Crystal record: Pt3NiO4 (R-3)

The starting structure is that of CdPd3O4 (Pm-3n), with Cd replaced by Ni, and Pd replaced by Pt.

VASP relaxed the atoms and the lattice in PBE+U, with PBE PAW potentials (O, Ni_pv, Pt), a 520 eV cutoff, Gaussian smearing of 0.05 eV, U = 6.2 eV on Ni d and 4×4×4 k-points along the computed cell's own vectors. r2SCAN was run once at that geometry, with no U, from the same starting spins. The spins are collinear and spin–orbit coupling is left out, so no moment has an orbital part. An atom's moment is the part within a sphere round it, so the atoms' moments needn't add up to the cell's. In a test, such moments on V to Ni lay typically 0.2 to 0.4 μB from measured ordered moments. In a test, a search of spin orders like the one below ended with antiparallel spins for three in four known antiferromagnets, and with parallel ones for seven in eight ferromagnets.

Computing times, on virtual CPUs of a shared server
Method | k-points | Work | Runs | Total CPU time
PBE+U (VASP) | 4×4×4 | 1 cell of 16 atoms, relaxed | 24 | 8.2 h
r2SCAN (VASP) | 4×4×4 | 1 cell of 16 atoms, fixed geometry | 1 | 44 min
A total includes any relaxation, mostly from another method's geometry, and further runs for band edges, spin states, other properties or references, whose cells and meshes can differ.

In a metal, r2SCAN tends to overstate moments. The PBE+U formation energy is against the pure elements, each relaxed by the same method but with no U on Ni. It includes the fitted corrections of Wang et al. (2021) that the Materials Project uses: −0.687 eV for each O and −2.541 eV for each Ni. In a test on known compounds, such values lay typically 0.05 eV per atom from measured enthalpies, and over 0.18 in one case of ten. It doesn't show whether the crystal is stable against other compounds.

Net spin moment of the 16-atom cell: PBE+U gives 2.94 μB, r2SCAN gives 2.95 μB
Formation energy: PBE+U gives −0.700 eV/atom
Volume: PBE+U gives 11.82 Å³ per atom

In PBE+U the state given has parallel spins, and no gap or one of under 0.1 eV. Its spins started with sizes of 3 μB on Ni. The crystal was first relaxed from a start with parallel spins, and one other pattern of signs was then tried at that geometry. The first state was taken further. The other had antiparallel spins that cancel, and lay 186 meV per atom of Ni above it. An order that wasn't tried may lie lower. While the symmetry was kept, the lowest of these states had partly filled d levels and no gap. So it was relaxed again with no symmetry, which lets the d orbitals fill otherwise. That lowered it by 244 meV per atom, and gave the structure and values here. The orders weren't compared again. Any distortions of under 0.02 Å were then averaged out. The crystal started in the space group Pm-3n and ended in R-3. That change may belong to this one state at 0 K, and need not be seen in a sample.

The crystal is trigonal, R-3 (No. 148, hexagonal axes), with a = 8.072 Å, c = 10.052 Å. These and the sites are of the conventional cell, and the computed one has 16 atoms.

Element | Site | Position | Spin moment in PBE+U (μB) | Spin moment in r2SCAN (μB)
O | 18f | 0.1392, 0.2830, 0.0860 | 0.03 | 0.05
O | 6c | 0, 0, 0.2977 | −0.01 | 0.01
Ni | 3a | 0, 0, 0 | 1.76 | 1.59
Ni | 3b | 0, 0, 1/2 | 0.96 | 1.05
Pt | 18f | 0.2551, 0.0090, 0.2590 | 0.00 | −0.02